Relaxed structures: InAl3N4

A uniaxial stress strained InAl3N4 along [0001]. Positive strain is tensile. Indices refer to the conventional cell of the ordered crystal (P3m1). The atoms and the rest of the lattice relaxed, so that the only stress is the imposed one.

InAl3N4 (P3m1), relaxed in r2SCAN (VASP):
{"group": "P3m1", "cell": {"a": 3.203, "c": 10.465}, "sites": [["Al", "1b", "1/3", "2/3", 0.0013], ["Al", "1c", "2/3", "1/3", 0.236], ["Al", "1c", "2/3", "1/3", 0.766], ["In", "1b", "1/3", "2/3", 0.5027], ["N", "1b", "1/3", "2/3", 0.1813], ["N", "1b", "1/3", "2/3", 0.7123], ["N", "1c", "2/3", "1/3", 0.4143], ["N", "1c", "2/3", "1/3", 0.9462]]}

InAl3N4 (P3m1), +1% uniaxial strain along [0001], relaxed in r2SCAN (VASP):
{"group": "P3m1", "cell": {"a": 3.196, "c": 10.57}, "sites": [["Al", "1b", "1/3", "2/3", 0.0017], ["Al", "1c", "2/3", "1/3", 0.2366], ["Al", "1c", "2/3", "1/3", 0.7663], ["In", "1b", "1/3", "2/3", 0.5032], ["N", "1b", "1/3", "2/3", 0.1809], ["N", "1b", "1/3", "2/3", 0.7118], ["N", "1c", "2/3", "1/3", 0.4139], ["N", "1c", "2/3", "1/3", 0.9456]]}

InAl3N4 (P3m1), +1% uniaxial strain along [0001], relaxed in PBEsol (VASP):
{"group": "P3m1", "cell": {"a": 3.2, "c": 10.566}, "sites": [["Al", "1b", "1/3", "2/3", 0.0015], ["Al", "1c", "2/3", "1/3", 0.2368], ["Al", "1c", "2/3", "1/3", 0.7656], ["In", "1b", "1/3", "2/3", 0.5034], ["N", "1b", "1/3", "2/3", 0.1812], ["N", "1b", "1/3", "2/3", 0.7112], ["N", "1c", "2/3", "1/3", 0.4147], ["N", "1c", "2/3", "1/3", 0.9456]]}

InAl3N4 (P3m1), +2% uniaxial strain along [0001], relaxed in r2SCAN (VASP):
{"group": "P3m1", "cell": {"a": 3.19, "c": 10.675}, "sites": [["Al", "1b", "1/3", "2/3", 0.0022], ["Al", "1c", "2/3", "1/3", 0.2371], ["Al", "1c", "2/3", "1/3", 0.7667], ["In", "1b", "1/3", "2/3", 0.5036], ["N", "1b", "1/3", "2/3", 0.1805], ["N", "1b", "1/3", "2/3", 0.7114], ["N", "1c", "2/3", "1/3", 0.4134], ["N", "1c", "2/3", "1/3", 0.9452]]}

InAl3N4 (P3m1), +2% uniaxial strain along [0001], relaxed in PBEsol (VASP):
{"group": "P3m1", "cell": {"a": 3.193, "c": 10.671}, "sites": [["Al", "1b", "1/3", "2/3", 0.0019], ["Al", "1c", "2/3", "1/3", 0.2373], ["Al", "1c", "2/3", "1/3", 0.766], ["In", "1b", "1/3", "2/3", 0.5039], ["N", "1b", "1/3", "2/3", 0.1808], ["N", "1b", "1/3", "2/3", 0.7108], ["N", "1c", "2/3", "1/3", 0.4143], ["N", "1c", "2/3", "1/3", 0.945]]}

InAl3N4 (P3m1), +3% uniaxial strain along [0001], relaxed in r2SCAN (VASP):
{"group": "P3m1", "cell": {"a": 3.184, "c": 10.779}, "sites": [["Al", "1b", "1/3", "2/3", 0.0025], ["Al", "1c", "2/3", "1/3", 0.2376], ["Al", "1c", "2/3", "1/3", 0.767], ["In", "1b", "1/3", "2/3", 0.5039], ["N", "1b", "1/3", "2/3", 0.1801], ["N", "1b", "1/3", "2/3", 0.7111], ["N", "1c", "2/3", "1/3", 0.413], ["N", "1c", "2/3", "1/3", 0.9448]]}

InAl3N4 (P3m1), +3% uniaxial strain along [0001], relaxed in PBEsol (VASP):
{"group": "P3m1", "cell": {"a": 3.187, "c": 10.775}, "sites": [["Al", "1b", "1/3", "2/3", 0.0023], ["Al", "1c", "2/3", "1/3", 0.2378], ["Al", "1c", "2/3", "1/3", 0.7663], ["In", "1b", "1/3", "2/3", 0.5043], ["N", "1b", "1/3", "2/3", 0.1804], ["N", "1b", "1/3", "2/3", 0.7104], ["N", "1c", "2/3", "1/3", 0.4139], ["N", "1c", "2/3", "1/3", 0.9446]]}

InAl3N4 (P3m1), +3% uniaxial strain along [0001], other dimensions held, relaxed in r2SCAN (VASP):
{"group": "P3m1", "cell": {"a": 3.203, "c": 10.779}, "sites": [["Al", "1b", "1/3", "2/3", 0.0024], ["Al", "1c", "2/3", "1/3", 0.2375], ["Al", "1c", "2/3", "1/3", 0.7668], ["In", "1b", "1/3", "2/3", 0.5033], ["N", "1b", "1/3", "2/3", 0.1803], ["N", "1b", "1/3", "2/3", 0.7112], ["N", "1c", "2/3", "1/3", 0.4134], ["N", "1c", "2/3", "1/3", 0.945]]}

InAl3N4 (P3m1), +3% uniaxial strain along [0001], other dimensions held, relaxed in PBEsol (VASP):
{"group": "P3m1", "cell": {"a": 3.207, "c": 10.775}, "sites": [["Al", "1b", "1/3", "2/3", 0.0022], ["Al", "1c", "2/3", "1/3", 0.2377], ["Al", "1c", "2/3", "1/3", 0.7661], ["In", "1b", "1/3", "2/3", 0.5037], ["N", "1b", "1/3", "2/3", 0.1806], ["N", "1b", "1/3", "2/3", 0.7106], ["N", "1c", "2/3", "1/3", 0.4142], ["N", "1c", "2/3", "1/3", 0.9448]]}
